Relaxed structures: TaWS4

In TaWS4, one W atom in 4 was replaced by V, Cr or Nb. All runs used one cell of 24 atoms, in which the atoms and the lattice relaxed.

V substituting for W in TaWS4 (P-6m2), 1 in 4, relaxed in r2SCAN+D3(BJ) (VASP):
{"group": "P-6m2", "cell": {"a": 6.505, "c": 12.211}, "sites": [["S", "2g", 0, 0, 0.1244], ["S", "2h", "1/3", "2/3", 0.3713], ["S", "6n", 0.0051, 0.5026, 0.1223], ["S", "6n", 0.3333, 0.1667, 0.3711], ["Ta", "1b", 0, 0, 0.5], ["Ta", "3k", 0.5001, 0.0001, 0.5], ["V", "1c", "1/3", "2/3", 0], ["W", "3j", 0.3344, 0.1672, 0]]}

V substituting for W in TaWS4 (P-6m2), 1 in 4, relaxed in rev-vdW-DF2 (VASP):
{"group": "P-6m2", "cell": {"a": 6.501, "c": 12.205}, "sites": [["S", "2g", 0, 0, 0.1259], ["S", "2h", "1/3", "2/3", 0.3697], ["S", "6n", 0.0055, 0.5028, 0.1236], ["S", "6n", 0.3334, 0.1667, 0.3695], ["Ta", "1b", 0, 0, 0.5], ["Ta", "3k", 0.5, 0.0001, 0.5], ["V", "1c", "1/3", "2/3", 0], ["W", "3j", 0.3342, 0.1671, 0]]}

Cr substituting for W in TaWS4 (P-6m2), 1 in 4, relaxed in r2SCAN+D3(BJ) (VASP):
{"group": "P-6m2", "cell": {"a": 6.47, "c": 12.248}, "sites": [["Cr", "1c", "1/3", "2/3", 0], ["S", "2g", 0, 0, 0.1252], ["S", "2h", "1/3", "2/3", 0.3712], ["S", "6n", 0.009, 0.5045, 0.1219], ["S", "6n", 0.3333, 0.1667, 0.371], ["Ta", "1b", 0, 0, 0.5], ["Ta", "3k", 0.5001, 0.0003, 0.5], ["W", "3j", 0.3344, 0.1672, 0]]}

Cr substituting for W in TaWS4 (P-6m2), 1 in 4, relaxed in rev-vdW-DF2 (VASP):
{"group": "P-6m2", "cell": {"a": 6.467, "c": 12.231}, "sites": [["Cr", "1c", "1/3", "2/3", 0], ["S", "2g", 0, 0, 0.1269], ["S", "2h", "1/3", "2/3", 0.3696], ["S", "6n", 0.0098, 0.5049, 0.1233], ["S", "6n", 0.3334, 0.1667, 0.3694], ["Ta", "1b", 0, 0, 0.5], ["Ta", "3k", 0.5, 0.0001, 0.5], ["W", "3j", 0.3338, 0.1669, 0]]}

Nb substituting for W in TaWS4 (P-6m2), 1 in 4, relaxed in r2SCAN+D3(BJ) (VASP):
{"group": "P-6m2", "cell": {"a": 6.543, "c": 12.239}, "sites": [["Nb", "1c", "1/3", "2/3", 0], ["S", "2g", 0, 0, 0.1233], ["S", "2h", "1/3", "2/3", 0.3718], ["S", "6n", 0.3334, 0.1667, 0.372], ["S", "6n", 0.503, 0.0059, 0.1252], ["Ta", "1b", 0, 0, 0.5], ["Ta", "3k", 0.0007, 0.5004, 0.5], ["W", "3j", 0.3353, 0.1677, 0]]}
